Relaxed structures: HfZr2Ti2N5

Biaxial strain was applied to HfZr2Ti2N5 in the (0001) plane. Positive strain is tensile. The atoms and the rest of the lattice relaxed, so that the only stress is the imposed one.

HfZr2Ti2N5 (R3m), -1.5% biaxial strain in the (0001) plane, relaxed in PBEsol (Quantum ESPRESSO):
{"group": "R3m", "cell": {"a": 3.073, "c": 38.658}, "sites": [["Hf", "3a", 0, 0, 0.2037], ["N", "3a", 0, 0, 0.0981], ["N", "3a", 0, 0, 0.2997], ["N", "3a", 0, 0, 0.5034], ["N", "3a", 0, 0, 0.6942], ["N", "3a", 0, 0, 0.9045], ["Ti", "3a", 0, 0, 0.6027], ["Ti", "3a", 0, 0, 0.9969], ["Zr", "3a", 0, 0, 0.3965], ["Zr", "3a", 0, 0, 0.8002]]}

HfZr2Ti2N5 (R3m), -0.75% biaxial strain in the (0001) plane, relaxed in PBEsol (Quantum ESPRESSO):
{"group": "R3m", "cell": {"a": 3.096, "c": 38.432}, "sites": [["Hf", "3a", 0, 0, 0.7963], ["N", "3a", 0, 0, 0.0957], ["N", "3a", 0, 0, 0.3056], ["N", "3a", 0, 0, 0.4966], ["N", "3a", 0, 0, 0.7003], ["N", "3a", 0, 0, 0.9019], ["Ti", "3a", 0, 0, 0.0031], ["Ti", "3a", 0, 0, 0.3972], ["Zr", "3a", 0, 0, 0.1998], ["Zr", "3a", 0, 0, 0.6035]]}

HfZr2Ti2N5 (R3m), +0.75% biaxial strain in the (0001) plane, relaxed in PBEsol (Quantum ESPRESSO):
{"group": "R3m", "cell": {"a": 3.143, "c": 37.978}, "sites": [["Hf", "3a", 0, 0, 0.7963], ["N", "3a", 0, 0, 0.0959], ["N", "3a", 0, 0, 0.3054], ["N", "3a", 0, 0, 0.4966], ["N", "3a", 0, 0, 0.7003], ["N", "3a", 0, 0, 0.9019], ["Ti", "3a", 0, 0, 0.0033], ["Ti", "3a", 0, 0, 0.397], ["Zr", "3a", 0, 0, 0.1998], ["Zr", "3a", 0, 0, 0.6034]]}

HfZr2Ti2N5 (R3m), +1.5% biaxial strain in the (0001) plane, relaxed in PBEsol (Quantum ESPRESSO):
{"group": "R3m", "cell": {"a": 3.166, "c": 37.743}, "sites": [["Hf", "3a", 0, 0, 0.2037], ["N", "3a", 0, 0, 0.0981], ["N", "3a", 0, 0, 0.2997], ["N", "3a", 0, 0, 0.5034], ["N", "3a", 0, 0, 0.6948], ["N", "3a", 0, 0, 0.904], ["Ti", "3a", 0, 0, 0.6031], ["Ti", "3a", 0, 0, 0.9966], ["Zr", "3a", 0, 0, 0.3965], ["Zr", "3a", 0, 0, 0.8001]]}

HfZr2Ti2N5 (R3m), +1.5% biaxial strain in the (0001) plane, other dimensions held, relaxed in PBEsol (Quantum ESPRESSO):
{"group": "R3m", "cell": {"a": 3.166, "c": 38.206}, "sites": [["Hf", "3a", 0, 0, 0.2036], ["N", "3a", 0, 0, 0.0981], ["N", "3a", 0, 0, 0.2997], ["N", "3a", 0, 0, 0.5035], ["N", "3a", 0, 0, 0.6948], ["N", "3a", 0, 0, 0.9039], ["Ti", "3a", 0, 0, 0.6031], ["Ti", "3a", 0, 0, 0.9967], ["Zr", "3a", 0, 0, 0.3966], ["Zr", "3a", 0, 0, 0.8001]]}
